Relaxed structures: Cd3STe2

Biaxial strain was applied to Cd3STe2 in the (001) plane. Positive strain is tensile. Indices refer to the conventional cell of the ordered crystal (Cm). On the cubic axes of the simpler crystal in which S and Te aren't told apart, (001) is of the type {331}. The atoms and the rest of the lattice relaxed, so that the only stress is the imposed one.

Cd3STe2 (Cm), relaxed in PBE (GPAW):
{"group": "Cm", "cell": {"a": 19.561, "b": 4.507, "c": 9.034, "beta": 103.38}, "sites": [["Cd", "2a", 0.0047, 0, 0.988], ["Cd", "2a", 0.0087, 0, 0.523], ["Cd", "2a", 0.1599, 0.5, 0.8481], ["Cd", "2a", 0.1744, 0.5, 0.3155], ["Cd", "2a", 0.3225, 0, 0.1586], ["Cd", "2a", 0.3313, 0, 0.6664], ["S", "2a", 0.0863, 0, 0.8006], ["S", "2a", 0.2488, 0.5, 0.1154], ["Te", "2a", 0.0867, 0, 0.2897], ["Te", "2a", 0.2434, 0.5, 0.6279], ["Te", "2a", 0.4163, 0, 0.9606], ["Te", "2a", 0.4171, 0, 0.4562]]}

Cd3STe2 (Cm), -2.4% biaxial strain in the (001) plane, relaxed in r2SCAN (VASP):
{"group": "Cm", "cell": {"a": 18.962, "b": 4.375, "c": 9.192, "beta": 103.27}, "sites": [["Cd", "2a", 0.1688, 0.5, 0.3352], ["Cd", "2a", 0.1752, 0.5, 0.8382], ["Cd", "2a", 0.324, 0, 0.6846], ["Cd", "2a", 0.3382, 0, 0.1468], ["Cd", "2a", 0.4878, 0.5, 0.4726], ["Cd", "2a", 0.4943, 0.5, 0.0116], ["S", "2a", 0.2511, 0, 0.8846], ["S", "2a", 0.4137, 0.5, 0.1988], ["Te", "2a", 0.0834, 0.5, 0.5443], ["Te", "2a", 0.0865, 0.5, 0.0443], ["Te", "2a", 0.2609, 0, 0.3757], ["Te", "2a", 0.416, 0.5, 0.7133]]}

Cd3STe2 (Cm), -2.4% biaxial strain in the (001) plane, relaxed in PBE (GPAW):
{"group": "Cm", "cell": {"a": 19.092, "b": 4.399, "c": 9.224, "beta": 103.22}, "sites": [["Cd", "2a", 0.1685, 0.5, 0.3346], ["Cd", "2a", 0.1752, 0.5, 0.8388], ["Cd", "2a", 0.3247, 0, 0.6849], ["Cd", "2a", 0.3379, 0, 0.1484], ["Cd", "2a", 0.4887, 0.5, 0.4725], ["Cd", "2a", 0.4942, 0.5, 0.0109], ["S", "2a", 0.2513, 0, 0.8844], ["S", "2a", 0.4138, 0.5, 0.1988], ["Te", "2a", 0.0835, 0.5, 0.5443], ["Te", "2a", 0.0861, 0.5, 0.0439], ["Te", "2a", 0.2601, 0, 0.3761], ["Te", "2a", 0.416, 0.5, 0.7123]]}

Cd3STe2 (Cm), -1.2% biaxial strain in the (001) plane, relaxed in r2SCAN (VASP):
{"group": "Cm", "cell": {"a": 19.195, "b": 4.429, "c": 9.085, "beta": 103.3}, "sites": [["Cd", "2a", 0.0051, 0, 0.9881], ["Cd", "2a", 0.0106, 0, 0.525], ["Cd", "2a", 0.1604, 0.5, 0.8511], ["Cd", "2a", 0.1755, 0.5, 0.3159], ["Cd", "2a", 0.3233, 0, 0.16], ["Cd", "2a", 0.3313, 0, 0.6655], ["S", "2a", 0.0863, 0, 0.8009], ["S", "2a", 0.2489, 0.5, 0.1151], ["Te", "2a", 0.0856, 0, 0.288], ["Te", "2a", 0.2412, 0.5, 0.6267], ["Te", "2a", 0.4149, 0, 0.9583], ["Te", "2a", 0.4169, 0, 0.4555]]}

Cd3STe2 (Cm), -1.2% biaxial strain in the (001) plane, relaxed in PBE (GPAW):
{"group": "Cm", "cell": {"a": 19.326, "b": 4.453, "c": 9.126, "beta": 103.27}, "sites": [["Cd", "2a", 0.0052, 0, 0.9886], ["Cd", "2a", 0.0099, 0, 0.5251], ["Cd", "2a", 0.1609, 0.5, 0.8497], ["Cd", "2a", 0.1749, 0.5, 0.3154], ["Cd", "2a", 0.3235, 0, 0.1598], ["Cd", "2a", 0.3315, 0, 0.666], ["S", "2a", 0.0862, 0, 0.8008], ["S", "2a", 0.2487, 0.5, 0.1154], ["Te", "2a", 0.0855, 0, 0.2888], ["Te", "2a", 0.2418, 0.5, 0.626], ["Te", "2a", 0.4152, 0, 0.9585], ["Te", "2a", 0.4168, 0, 0.4558]]}

Cd3STe2 (Cm), +1.2% biaxial strain in the (001) plane, relaxed in r2SCAN (VASP):
{"group": "Cm", "cell": {"a": 19.661, "b": 4.537, "c": 8.897, "beta": 103.56}, "sites": [["Cd", "2a", 0.0039, 0, 0.9866], ["Cd", "2a", 0.0081, 0, 0.521], ["Cd", "2a", 0.1586, 0.5, 0.8477], ["Cd", "2a", 0.1743, 0.5, 0.3154], ["Cd", "2a", 0.3213, 0, 0.1574], ["Cd", "2a", 0.3308, 0, 0.6661], ["S", "2a", 0.0866, 0, 0.8007], ["S", "2a", 0.2491, 0.5, 0.1153], ["Te", "2a", 0.088, 0, 0.2902], ["Te", "2a", 0.2444, 0.5, 0.6306], ["Te", "2a", 0.4172, 0, 0.9627], ["Te", "2a", 0.4176, 0, 0.4565]]}

Cd3STe2 (Cm), +1.2% biaxial strain in the (001) plane, relaxed in PBE (GPAW):
{"group": "Cm", "cell": {"a": 19.796, "b": 4.561, "c": 8.951, "beta": 103.53}, "sites": [["Cd", "2a", 0.0041, 0, 0.9872], ["Cd", "2a", 0.0077, 0, 0.521], ["Cd", "2a", 0.1592, 0.5, 0.8467], ["Cd", "2a", 0.1738, 0.5, 0.3152], ["Cd", "2a", 0.3218, 0, 0.1577], ["Cd", "2a", 0.331, 0, 0.6666], ["S", "2a", 0.0863, 0, 0.8004], ["S", "2a", 0.2488, 0.5, 0.1156], ["Te", "2a", 0.0877, 0, 0.2906], ["Te", "2a", 0.2448, 0.5, 0.6295], ["Te", "2a", 0.4172, 0, 0.9624], ["Te", "2a", 0.4175, 0, 0.4569]]}

Cd3STe2 (Cm), +2.4% biaxial strain in the (001) plane, relaxed in r2SCAN (VASP):
{"group": "Cm", "cell": {"a": 19.894, "b": 4.59, "c": 8.814, "beta": 103.76}, "sites": [["Cd", "2a", 0.0034, 0, 0.9856], ["Cd", "2a", 0.0071, 0, 0.519], ["Cd", "2a", 0.158, 0.5, 0.8462], ["Cd", "2a", 0.1737, 0.5, 0.315], ["Cd", "2a", 0.3206, 0, 0.1565], ["Cd", "2a", 0.3305, 0, 0.6663], ["S", "2a", 0.0867, 0, 0.8007], ["S", "2a", 0.2492, 0.5, 0.1156], ["Te", "2a", 0.0889, 0, 0.2911], ["Te", "2a", 0.2457, 0.5, 0.6322], ["Te", "2a", 0.4179, 0, 0.4573], ["Te", "2a", 0.4181, 0, 0.9646]]}

Cd3STe2 (Cm), +2.4% biaxial strain in the (001) plane, relaxed in PBE (GPAW):
{"group": "Cm", "cell": {"a": 20.03, "b": 4.615, "c": 8.875, "beta": 103.72}, "sites": [["Cd", "2a", 0.1694, 0.5, 0.3333], ["Cd", "2a", 0.1787, 0.5, 0.843], ["Cd", "2a", 0.3267, 0, 0.6851], ["Cd", "2a", 0.3413, 0, 0.1545], ["Cd", "2a", 0.4931, 0.5, 0.4808], ["Cd", "2a", 0.4963, 0.5, 0.0136], ["S", "2a", 0.2511, 0, 0.884], ["S", "2a", 0.4136, 0.5, 0.1997], ["Te", "2a", 0.0819, 0.5, 0.0359], ["Te", "2a", 0.0822, 0.5, 0.5424], ["Te", "2a", 0.2541, 0, 0.369], ["Te", "2a", 0.4114, 0.5, 0.7086]]}

Cd3STe2 (Cm), +2.4% biaxial strain in the (001) plane, other dimensions held, relaxed in r2SCAN (VASP):
{"group": "Cm", "cell": {"a": 19.894, "b": 4.59, "c": 8.999, "beta": 103.71}, "sites": [["Cd", "2a", 0.0042, 0, 0.9865], ["Cd", "2a", 0.0079, 0, 0.5207], ["Cd", "2a", 0.1592, 0.5, 0.8472], ["Cd", "2a", 0.1739, 0.5, 0.3153], ["Cd", "2a", 0.3217, 0, 0.1574], ["Cd", "2a", 0.3308, 0, 0.6665], ["S", "2a", 0.0863, 0, 0.8005], ["S", "2a", 0.2487, 0.5, 0.116], ["Te", "2a", 0.0879, 0, 0.2901], ["Te", "2a", 0.2447, 0.5, 0.6301], ["Te", "2a", 0.4173, 0, 0.9624], ["Te", "2a", 0.4174, 0, 0.4574]]}

Cd3STe2 (Cm), +2.4% biaxial strain in the (001) plane, other dimensions held, relaxed in PBE (GPAW):
{"group": "Cm", "cell": {"a": 20.03, "b": 4.615, "c": 9.046, "beta": 103.68}, "sites": [["Cd", "2a", 0.1691, 0.5, 0.3331], ["Cd", "2a", 0.1777, 0.5, 0.8423], ["Cd", "2a", 0.3266, 0, 0.6849], ["Cd", "2a", 0.3402, 0, 0.1536], ["Cd", "2a", 0.4925, 0.5, 0.4794], ["Cd", "2a", 0.4957, 0.5, 0.013], ["S", "2a", 0.2516, 0, 0.8836], ["S", "2a", 0.414, 0.5, 0.1999], ["Te", "2a", 0.0827, 0.5, 0.5421], ["Te", "2a", 0.0827, 0.5, 0.0378], ["Te", "2a", 0.255, 0, 0.3708], ["Te", "2a", 0.4123, 0.5, 0.7095]]}
